Relaxed structures: Ti2Nb

The outermost plane of Ti on both faces of a (001) film of Ti2Nb was replaced by Zr, Hf or Ta. The film has 9 atoms in its cell. They relaxed, at the in-plane lattice that an earlier step gave it.

A (001) film of Ti2Nb, about 13 Å thick, relaxed in PBEsol (GPAW):
9
Lattice="3.3929 0 0 0 3.3929 0 0 0 24.5604" pbc="T T F"
Ti 0 0 6.523
Nb 1.696 1.696 7.864
Ti 0 0 9.336
Ti 1.696 1.696 10.882
Nb 0 0 12.28
Ti 1.696 1.696 13.679
Ti 0 0 15.225
Nb 1.696 1.696 16.696
Ti 0 0 18.038

A (001) film of Ti2Nb, about 13 Å thick, relaxed in LDA (our DFT code):
9
Lattice="3.3929 0 0 0 3.3929 0 0 0 24.5604" pbc="T T F"
Ti 0 0 6.693
Nb 1.696 1.696 7.999
Ti 0 0 9.434
Ti 1.696 1.696 10.897
Nb 0 0 12.28
Ti 1.696 1.696 13.663
Ti 0 0 15.127
Nb 1.696 1.696 16.562
Ti 0 0 17.867

A (001) film of Ti2Nb, about 13 Å thick, relaxed in r2SCAN (our DFT code):
9
Lattice="3.3929 0 0 0 3.3929 0 0 0 24.5604" pbc="T T F"
Ti 0 0 6.374
Nb 1.696 1.696 7.742
Ti 0 0 9.254
Ti 1.696 1.696 10.866
Nb 0 0 12.28
Ti 1.696 1.696 13.695
Ti 0 0 15.307
Nb 1.696 1.696 16.819
Ti 0 0 18.187

A (001) film of Ti2Nb, about 13 Å thick, with Zr for the outermost Ti, relaxed in PBEsol (GPAW):
9
Lattice="3.3929 0 0 0 3.3929 0 0 0 24.4689" pbc="T T F"
Zr 0 0 6.289
Nb 1.696 1.696 7.858
Ti 0 0 9.307
Ti 1.696 1.696 10.838
Nb 0 0 12.234
Ti 1.696 1.696 13.631
Ti 0 0 15.162
Nb 1.696 1.696 16.611
Zr 0 0 18.18

A (001) film of Ti2Nb, about 13 Å thick, with Zr for the outermost Ti, relaxed in LDA (our DFT code):
9
Lattice="3.3929 0 0 0 3.3929 0 0 0 24.4689" pbc="T T F"
Zr 0 0 6.444
Nb 1.696 1.696 7.985
Ti 0 0 9.401
Ti 1.696 1.696 10.857
Nb 0 0 12.234
Ti 1.696 1.696 13.612
Ti 0 0 15.068
Nb 1.696 1.696 16.484
Zr 0 0 18.025

A (001) film of Ti2Nb, about 13 Å thick, with Zr for the outermost Ti, relaxed in r2SCAN (our DFT code):
9
Lattice="3.3929 0 0 0 3.3929 0 0 0 24.4689" pbc="T T F"
Zr 0 0 6.122
Nb 1.696 1.696 7.74
Ti 0 0 9.214
Ti 1.696 1.696 10.811
Nb 0 0 12.234
Ti 1.696 1.696 13.658
Ti 0 0 15.254
Nb 1.696 1.696 16.729
Zr 0 0 18.347

A (001) film of Ti2Nb, about 13 Å thick, with Hf for the outermost Ti, relaxed in PBEsol (GPAW):
9
Lattice="3.3929 0 0 0 3.3929 0 0 0 24.4689" pbc="T T F"
Hf 0 0 6.307
Nb 1.696 1.696 7.848
Ti 0 0 9.307
Ti 1.696 1.696 10.841
Nb 0 0 12.234
Ti 1.696 1.696 13.627
Ti 0 0 15.162
Nb 1.696 1.696 16.62
Hf 0 0 18.162

A (001) film of Ti2Nb, about 13 Å thick, with Hf for the outermost Ti, relaxed in LDA (our DFT code):
9
Lattice="3.3929 0 0 0 3.3929 0 0 0 24.4689" pbc="T T F"
Hf 0 0 6.478
Nb 1.696 1.696 7.979
Ti 0 0 9.408
Ti 1.696 1.696 10.859
Nb 0 0 12.234
Ti 1.696 1.696 13.61
Ti 0 0 15.061
Nb 1.696 1.696 16.49
Hf 0 0 17.991

A (001) film of Ti2Nb, about 13 Å thick, with Hf for the outermost Ti, relaxed in r2SCAN (our DFT code):
9
Lattice="3.3929 0 0 0 3.3929 0 0 0 24.4689" pbc="T T F"
Hf 0 0 6.143
Nb 1.696 1.696 7.721
Ti 0 0 9.21
Ti 1.696 1.696 10.814
Nb 0 0 12.234
Ti 1.696 1.696 13.655
Ti 0 0 15.258
Nb 1.696 1.696 16.748
Hf 0 0 18.326

A (001) film of Ti2Nb, about 13 Å thick, with Ta for the outermost Ti, relaxed in PBEsol (GPAW):
9
Lattice="3.3929 0 0 0 3.3929 0 0 0 24.4689" pbc="T T F"
Ta 0 0 6.42
Nb 1.696 1.696 7.698
Ti 0 0 9.238
Ti 1.696 1.696 10.849
Nb 0 0 12.234
Ti 1.696 1.696 13.62
Ti 0 0 15.231
Nb 1.696 1.696 16.771
Ta 0 0 18.049

A (001) film of Ti2Nb, about 13 Å thick, with Ta for the outermost Ti, relaxed in LDA (our DFT code):
9
Lattice="3.3929 0 0 0 3.3929 0 0 0 24.4689" pbc="T T F"
Ta 0 0 6.571
Nb 1.696 1.696 7.823
Ti 0 0 9.337
Ti 1.696 1.696 10.871
Nb 0 0 12.234
Ti 1.696 1.696 13.598
Ti 0 0 15.131
Nb 1.696 1.696 16.646
Ta 0 0 17.898

A (001) film of Ti2Nb, about 13 Å thick, with Ta for the outermost Ti, relaxed in r2SCAN (our DFT code):
9
Lattice="3.3929 0 0 0 3.3929 0 0 0 24.4689" pbc="T T F"
Ta 0 0 6.286
Nb 1.696 1.696 7.574
Ti 0 0 9.148
Ti 1.696 1.696 10.828
Nb 0 0 12.234
Ti 1.696 1.696 13.641
Ti 0 0 15.321
Nb 1.696 1.696 16.895
Ta 0 0 18.183
